Relaxed structures: SnS2

Biaxial strain was applied to SnS2 in the (001) plane. Positive strain is tensile. The atoms and the rest of the lattice relaxed, so that the only stress is the imposed one.

SnS2 (I-42d), -1.2% biaxial strain in the (001) plane, relaxed in PBE:
{"group": "I-42d", "cell": {"a": 6.065, "c": 9.979}, "sites": [["S", "8d", 0.2372, 0.25, 0.125], ["Sn", "4a", 0, 0, 0]]}

SnS2 (I-42d), +1.2% biaxial strain in the (001) plane, relaxed in PBE:
{"group": "I-42d", "cell": {"a": 6.213, "c": 9.725}, "sites": [["S", "8d", 0.2298, 0.25, 0.125], ["Sn", "4a", 0, 0, 0]]}

SnS2 (I-42d), +2.4% biaxial strain in the (001) plane, relaxed in PBE:
{"group": "I-42d", "cell": {"a": 6.286, "c": 9.602}, "sites": [["S", "8d", 0.2262, 0.25, 0.125], ["Sn", "4a", 0, 0, 0]]}

SnS2 (I-42d), +2.4% biaxial strain in the (001) plane, other dimensions held, relaxed in PBE:
{"group": "I-42d", "cell": {"a": 6.286, "c": 9.852}, "sites": [["S", "8d", 0.223, 0.25, 0.125], ["Sn", "4a", 0, 0, 0]]}
